Relaxed structures: La2Ta2O5Se2

One point defect at a time was put into La2Ta2O5Se2: Se vacancy; Ta vacancy; La interstitial. The perfect cell has 33 atoms. Its lattice was held, and the atoms relaxed.

La2Ta2O5Se2 (I4/mmm), relaxed in r2SCAN+SOC:
{"group": "I4/mmm", "cell": {"a": 4.084, "c": 23.43}, "sites": [["La", "4e", 0, 0, 0.3421], ["O", "2a", 0, 0, 0], ["O", "8g", 0, 0.5, 0.0897], ["Se", "4e", 0, 0, 0.2006], ["Ta", "4e", 0, 0, 0.0804]]}

A neutral Se vacancy in La2Ta2O5Se2 (I4/mmm), 33-atom cell, relaxed in r2SCAN:
{"group": "Fmm2", "cell": {"a": 5.775, "b": 17.324, "c": 23.416}, "sites": [["La", "4a", 0, 0, 0.3433], ["La", "4a", 0, 0, 0.6569], ["La", "8c", 0, 0.1657, 0.1565], ["La", "8c", 0, 0.166, 0.8408], ["O", "4a", 0, 0, 0.0014], ["O", "8b", 0.25, 0.25, 0.0891], ["O", "8b", 0.25, 0.25, 0.4089], ["O", "8c", 0, 0.1671, 0.4993], ["O", "16e", 0.2481, 0.0827, 0.9091], ["O", "16e", 0.249, 0.084, 0.5891], ["Se", "4a", 0, 0, 0.7967], ["Se", "8c", 0, 0.1646, 0.2985], ["Se", "8c", 0, 0.1656, 0.7009], ["Ta", "4a", 0, 0, 0.0886], ["Ta", "4a", 0, 0, 0.9245], ["Ta", "8c", 0, 0.166, 0.5823], ["Ta", "8c", 0, 0.1675, 0.4206]]}

A neutral Se vacancy in La2Ta2O5Se2 (I4/mmm), 33-atom cell, relaxed in PBEsol:
{"group": "Fmm2", "cell": {"a": 5.746, "b": 17.238, "c": 23.024}, "sites": [["La", "4a", 0, 0, 0.342], ["La", "4a", 0, 0, 0.6575], ["La", "8c", 0, 0.1666, 0.1576], ["La", "8c", 0, 0.1666, 0.8404], ["O", "4a", 0, 0, 0.0008], ["O", "8b", 0.25, 0.25, 0.09], ["O", "8b", 0.25, 0.25, 0.4085], ["O", "8c", 0, 0.1668, 0.4997], ["O", "16e", 0.2491, 0.0831, 0.909], ["O", "16e", 0.2498, 0.0837, 0.0903], ["Se", "4a", 0, 0, 0.7962], ["Se", "8c", 0, 0.1647, 0.297], ["Se", "8c", 0, 0.1653, 0.7026], ["Ta", "4a", 0, 0, 0.0865], ["Ta", "4a", 0, 0, 0.9209], ["Ta", "8c", 0, 0.1665, 0.5836], ["Ta", "8c", 0, 0.1669, 0.419]]}

A neutral Ta vacancy in La2Ta2O5Se2 (I4/mmm), 33-atom cell, relaxed in r2SCAN:
{"group": "Fmm2", "cell": {"a": 5.775, "b": 17.324, "c": 23.416}, "sites": [["La", "4a", 0, 0, 0.3353], ["La", "4a", 0, 0, 0.6512], ["La", "8c", 0, 0.1599, 0.1593], ["La", "8c", 0, 0.1646, 0.8358], ["O", "4a", 0, 0, 0.9982], ["O", "8b", 0.25, 0.25, 0.095], ["O", "8b", 0.25, 0.25, 0.4056], ["O", "8c", 0, 0.1715, 0.4968], ["O", "16e", 0.2264, 0.0958, 0.5973], ["O", "16e", 0.2478, 0.0842, 0.4066], ["Se", "4a", 0, 0, 0.2064], ["Se", "4a", 0, 0, 0.7966], ["Se", "8c", 0, 0.1676, 0.3003], ["Se", "8c", 0, 0.1709, 0.7051], ["Ta", "4a", 0, 0, 0.9253], ["Ta", "8c", 0, 0.1668, 0.4181], ["Ta", "8c", 0, 0.1676, 0.5788]]}

A neutral Ta vacancy in La2Ta2O5Se2 (I4/mmm), 33-atom cell, relaxed in PBEsol:
{"group": "Fmm2", "cell": {"a": 5.746, "b": 17.238, "c": 23.024}, "sites": [["La", "4a", 0, 0, 0.3353], ["La", "4a", 0, 0, 0.653], ["La", "8c", 0, 0.16, 0.16], ["La", "8c", 0, 0.1645, 0.8356], ["O", "4a", 0, 0, 0.9987], ["O", "8b", 0.25, 0.25, 0.096], ["O", "8b", 0.25, 0.25, 0.4048], ["O", "8c", 0, 0.1714, 0.4967], ["O", "16e", 0.2281, 0.0948, 0.5986], ["O", "16e", 0.2483, 0.084, 0.4058], ["Se", "4a", 0, 0, 0.2071], ["Se", "4a", 0, 0, 0.795], ["Se", "8c", 0, 0.1676, 0.2985], ["Se", "8c", 0, 0.1713, 0.7058], ["Ta", "4a", 0, 0, 0.9241], ["Ta", "8c", 0, 0.1667, 0.4164], ["Ta", "8c", 0, 0.1673, 0.58]]}

A neutral La interstitial in La2Ta2O5Se2 (I4/mmm), 33-atom cell, relaxed in r2SCAN:
{"group": "Fmmm", "cell": {"a": 5.775, "b": 17.324, "c": 23.416}, "sites": [["La", "4b", 0, 0, 0.5], ["La", "8i", 0, 0, 0.3347], ["La", "16m", 0, 0.1663, 0.157], ["O", "4a", 0, 0, 0], ["O", "8h", 0, 0.1613, 0.5], ["O", "16j", 0.25, 0.25, 0.0884], ["O", "32p", 0.2396, 0.0803, 0.4129], ["Se", "8i", 0, 0, 0.2003], ["Se", "16m", 0, 0.1675, 0.2996], ["Ta", "8i", 0, 0, 0.0829], ["Ta", "16m", 0, 0.1677, 0.4183]]}

A neutral La interstitial in La2Ta2O5Se2 (I4/mmm), 33-atom cell, relaxed in PBEsol:
{"group": "Fmmm", "cell": {"a": 5.746, "b": 17.238, "c": 23.024}, "sites": [["La", "4b", 0, 0, 0.5], ["La", "8i", 0, 0, 0.3342], ["La", "16m", 0, 0.1664, 0.1583], ["O", "4a", 0, 0, 0], ["O", "8h", 0, 0.161, 0.5], ["O", "16j", 0.25, 0.25, 0.0895], ["O", "32p", 0.2401, 0.0804, 0.412], ["Se", "8i", 0, 0, 0.2016], ["Se", "16m", 0, 0.1675, 0.2978], ["Ta", "8i", 0, 0, 0.0843], ["Ta", "16m", 0, 0.1675, 0.4168]]}

A neutral La interstitial in La2Ta2O5Se2 (I4/mmm), 33-atom cell, relaxed in r2SCAN+SOC:
{"group": "Fmmm", "cell": {"a": 5.775, "b": 17.325, "c": 23.43}, "sites": [["La", "4b", 0, 0, 0.5], ["La", "8i", 0, 0, 0.3348], ["La", "16m", 0, 0.1664, 0.1569], ["O", "4a", 0, 0, 0], ["O", "8h", 0, 0.1611, 0.5], ["O", "16j", 0.25, 0.25, 0.0885], ["O", "32p", 0.2396, 0.0803, 0.4129], ["Se", "8i", 0, 0, 0.2002], ["Se", "16m", 0, 0.1675, 0.2997], ["Ta", "8i", 0, 0, 0.0829], ["Ta", "16m", 0, 0.1677, 0.4184]]}
